Relaxed structures: TaNbO4

In TaNbO4, every Ta atom was replaced by Ru or W. Each began in the structure of TaNbO4, and the atoms and the lattice relaxed within its symmetry.

WNbO4 (Cmmm), relaxed in PBEsol (VASP):
{"group": "Cmmm", "cell": {"a": 6.988, "b": 7.04, "c": 2.765}, "sites": [["Nb", "2a", 0, 0, 0], ["O", "4h", 0.2203, 0, 0.5], ["O", "4i", 0, 0.2881, 0], ["W", "2c", 0, 0.5, 0.5]]}

RuNbO4 (Cmmm), held on the lattice of TaNbO4, relaxed in PBEsol (VASP):
{"group": "Cmmm", "cell": {"a": 6.977, "b": 6.984, "c": 2.874}, "sites": [["Nb", "2a", 0, 0, 0], ["O", "4g", 0.2065, 0.5, 0], ["O", "4j", 0, 0.2031, 0.5], ["Ru", "2c", 0, 0.5, 0.5]]}
